Ga3Al2P4As (Imm2)

The starting structure is that of GaP (F-43m), with 1/5 of the P replaced by As and 2/5 of the Ga replaced by Al in one ordered arrangement.

How was it computed?
PBE: plane-wave DFT (VASP), gave the structure
HSE06@PBE: hybrid DFT (GPAW), at the PBE geometry
SevenNet-l3i5: machine-learned potential, relaxed for itself

Computing times, on virtual CPUs of a shared server
Method | k-points | One run
PBE (VASP) | 6×6×6 | not given
SCAN (GPAW) | 6×6×6 | 13 min on 2 CPUs
HSE06@PBE (GPAW) | 3×3×3 | 4.8 min on 2 CPUs
SevenNet-l3i5 | n/a | under 1 s on 1 CPU
One run is the wall time to compute the 10-atom cell from scratch, at fixed geometry with those k-points, plus any analysis of its bands, orbitals and charges, which differs between methods.

The HSE06@PBE k-mesh misses a band edge, which was reached by a step of 0.12 eV along the PBE bands. The formation energy's elemental references include orthorhombic P.

Where are the atoms?
The crystal is orthorhombic (Imm2). Its primitive cell in extended XYZ format, in Å:
10
Lattice="-3.9285 0 0 0 0 -5.5488 1.9643 -9.8116 -2.7744" pbc="T T T"
Al 0 -3.926 -5.529
Al -1.964 -5.886 -2.755
P 0 -1.998 -1.385
P -1.964 -3.959 -4.165
P 0 -5.853 -6.94
P -1.964 -7.814 -4.16
Ga 0 0 -0.08
Ga -1.964 -2.031 -2.753
Ga 0 -7.78 -5.527
As -1.964 0 -4.161

What does the calculation predict?
Property | PBE | HSE06@PBE | SevenNet-l3i5
Band gap (eV) | 1.41 | 2.11 | n/a
Formation energy (eV/atom) | −0.484 | n/a | −0.498
Volume per atom (Å³) | 21.39 | n/a | 21.28
Mean static permittivity | 12.4 | n/a | n/a
Bulk modulus (GPa) | 76 | n/a | 75

In PBE the gap is direct; the valence edge is mainly As p and P p.

What is known of its stability?
At 0 K, PBE finds no imaginary vibration at the zone centre.